Relaxed structures: Ba3Sc2O7

In Ba3Sc2O7, every Ba atom was replaced by Ca or Sr. Each began in the structure of Ba3Sc2O7, and the atoms and the lattice relaxed within its symmetry.

Ba3Sc2O7 (I4/mmm), relaxed in PBEsol (VASP):
{"group": "I4/mmm", "cell": {"a": 4.146, "c": 21.435}, "sites": [["Ba", "2a", 0, 0, 0], ["Ba", "4e", 0, 0, 0.1835], ["O", "2b", 0, 0, 0.5], ["O", "4e", 0, 0, 0.3046], ["O", "8g", 0, 0.5, 0.0966], ["Sc", "4e", 0, 0, 0.403]]}

Ba3Sc2O7 (I4/mmm), relaxed in LAK (VASP):
{"group": "I4/mmm", "cell": {"a": 4.218, "c": 21.906}, "sites": [["Ba", "2a", 0, 0, 0], ["Ba", "4e", 0, 0, 0.1839], ["O", "2b", 0, 0, 0.5], ["O", "4e", 0, 0, 0.3056], ["O", "8g", 0, 0.5, 0.0961], ["Sc", "4e", 0, 0, 0.4034]]}

Ba3Sc2O7 (I4/mmm), relaxed in SCAN+rVV10 (VASP):
{"group": "I4/mmm", "cell": {"a": 4.163, "c": 21.586}, "sites": [["Ba", "2a", 0, 0, 0], ["Ba", "4e", 0, 0, 0.1837], ["O", "2b", 0, 0, 0.5], ["O", "4e", 0, 0, 0.3052], ["O", "8g", 0, 0.5, 0.0963], ["Sc", "4e", 0, 0, 0.403]]}

Ca3Sc2O7 (I4/mmm), unstable to distortion according to a learned potential, relaxed in PBEsol (VASP):
{"group": "I4/mmm", "cell": {"a": 4.043, "c": 19.704}, "sites": [["Ca", "2a", 0, 0, 0], ["Ca", "4e", 0, 0, 0.1807], ["O", "2b", 0, 0, 0.5], ["O", "4e", 0, 0, 0.2921], ["O", "8g", 0, 0.5, 0.1027], ["Sc", "4e", 0, 0, 0.397]]}

Ca3Sc2O7 (I4/mmm), unstable to distortion according to a learned potential, relaxed in LAK (VASP):
{"group": "I4/mmm", "cell": {"a": 4.094, "c": 19.985}, "sites": [["Ca", "2a", 0, 0, 0], ["Ca", "4e", 0, 0, 0.1806], ["O", "2b", 0, 0, 0.5], ["O", "4e", 0, 0, 0.2921], ["O", "8g", 0, 0.5, 0.1031], ["Sc", "4e", 0, 0, 0.3972]]}

Ca3Sc2O7 (I4/mmm), unstable to distortion according to a learned potential, relaxed in SCAN+rVV10 (VASP):
{"group": "I4/mmm", "cell": {"a": 4.049, "c": 19.778}, "sites": [["Ca", "2a", 0, 0, 0], ["Ca", "4e", 0, 0, 0.1808], ["O", "2b", 0, 0, 0.5], ["O", "4e", 0, 0, 0.2924], ["O", "8g", 0, 0.5, 0.1022], ["Sc", "4e", 0, 0, 0.3968]]}

Sr3Sc2O7 (I4/mmm), unstable to distortion according to a learned potential, relaxed in LAK (VASP):
{"group": "I4/mmm", "cell": {"a": 4.133, "c": 20.954}, "sites": [["O", "2b", 0, 0, 0.5], ["O", "4e", 0, 0, 0.2996], ["O", "8g", 0, 0.5, 0.0977], ["Sc", "4e", 0, 0, 0.4007], ["Sr", "2a", 0, 0, 0], ["Sr", "4e", 0, 0, 0.1831]]}

Sr3Sc2O7 (I4/mmm), unstable to distortion according to a learned potential, relaxed in SCAN+rVV10 (VASP):
{"group": "I4/mmm", "cell": {"a": 4.085, "c": 20.727}, "sites": [["O", "2b", 0, 0, 0.5], ["O", "4e", 0, 0, 0.2996], ["O", "8g", 0, 0.5, 0.0972], ["Sc", "4e", 0, 0, 0.4005], ["Sr", "2a", 0, 0, 0], ["Sr", "4e", 0, 0, 0.1831]]}

Ca3Sc2O7 (I4/mmm), held on the lattice of Ba3Sc2O7, relaxed in r2SCAN (VASP):
{"group": "I4/mmm", "cell": {"a": 4.179, "c": 21.681}, "sites": [["Ca", "2a", 0, 0, 0], ["Ca", "4e", 0, 0, 0.1841], ["O", "2b", 0, 0, 0.5], ["O", "4e", 0, 0, 0.2956], ["O", "8g", 0, 0.5, 0.1053], ["Sc", "4e", 0, 0, 0.3983]]}

Ca3Sc2O7 (I4/mmm), held on the lattice of Ba3Sc2O7, relaxed in PBEsol (VASP):
{"group": "I4/mmm", "cell": {"a": 4.146, "c": 21.436}, "sites": [["Ca", "2a", 0, 0, 0], ["Ca", "4e", 0, 0, 0.1843], ["O", "2b", 0, 0, 0.5], ["O", "4e", 0, 0, 0.2951], ["O", "8g", 0, 0.5, 0.1058], ["Sc", "4e", 0, 0, 0.3981]]}

Ca3Sc2O7 (I4/mmm), held on the lattice of Ba3Sc2O7, relaxed in LAK (VASP):
{"group": "I4/mmm", "cell": {"a": 4.218, "c": 21.906}, "sites": [["Ca", "2a", 0, 0, 0], ["Ca", "4e", 0, 0, 0.1841], ["O", "2b", 0, 0, 0.5], ["O", "4e", 0, 0, 0.2954], ["O", "8g", 0, 0.5, 0.1058], ["Sc", "4e", 0, 0, 0.3983]]}

Ca3Sc2O7 (I4/mmm), held on the lattice of Ba3Sc2O7, relaxed in SCAN+rVV10 (VASP):
{"group": "I4/mmm", "cell": {"a": 4.163, "c": 21.585}, "sites": [["Ca", "2a", 0, 0, 0], ["Ca", "4e", 0, 0, 0.1841], ["O", "2b", 0, 0, 0.5], ["O", "4e", 0, 0, 0.296], ["O", "8g", 0, 0.5, 0.1049], ["Sc", "4e", 0, 0, 0.3988]]}
